Sc3NiGa3Si2 (P-62m)

The starting structure is a calculated one from the Alexandria database (agm002316223).

Our DFT code relaxed the cell in r2SCAN, with our DFT code's soft PAW datasets, plane waves to 500 eV, Gaussian smearing of 0.1 eV. A copy was also relaxed with PBEsol (our DFT code).

Computing times, on virtual CPUs of a shared AMD EPYC server
Method | k-points | One run
r2SCAN (our DFT code) | 6×6×8 | 47 s on 1 CPU
PBEsol (our DFT code) | 6×6×8 | 33 s on 1 CPU
MS0 (VASP) | 6×6×8 | not given
SCAN (GPAW) | 6×6×8 | not given
HSE06 (our DFT code) | 6×6×8 | 76 s on 6 CPUs
One run is the wall time to compute the 9-atom cell from scratch, at fixed geometry with those k-points, plus any analysis of its bands, orbitals and charges, which differs between methods.

The properties listed below are for a state with no moment on Ni. The resistivity is only the part that phonons cause in a perfect, ordered crystal, by the Boltzmann equation with harmonic phonons and no thermal expansion. In tests, half of 74 compounds measured 1.1 to 2 times r2SCAN's value, or 1.2 to 2.1 times PBEsol's, in part from their defects. A quarter measured more, carbides often several times as much, and a few about a third less than was computed. The mean over directions is the inverse of the mean conductivity, and is near a polycrystal's value. The k-mesh alone can make changes of about 3% in the density of states, so its trend here is hardly resolved.

The crystal is hexagonal (P-62m). Its primitive cell in JSON:
{"lattice_angstrom": [[6.5386, 0.0, 0.0], [-3.2693, 5.6626, 0.0], [0.0, 0.0, 3.9374]], "species": ["Si", "Si", "Sc", "Sc", "Sc", "Ni", "Ga", "Ga", "Ga"], "fractional": [[0.3333, 0.6667, 0.5], [0.6667, 0.3333, 0.5], [0.408, 0.0, 0.0], [0.592, 0.592, 0.0], [0.0, 0.408, 0.0], [0.0, 0.0, 0.0], [0.7595, 0.0, 0.5], [0.2405, 0.2405, 0.5], [0.0, 0.7595, 0.5]]}

Method | Formation energy (eV/atom) | Volume per atom (Å³) | Resistivity from phonons at 300 K (mean over directions), in μΩ cm | Bulk modulus (GPa)
r2SCAN | −0.725 | 16.20 | 32.4 | n/a
PBEsol | −0.745 | 15.88 | 30.7 | 111

It has no band gap in r2SCAN. It has none in HSE06 either.

At 0 K, r2SCAN finds no imaginary vibration in a supercell of 108 atoms.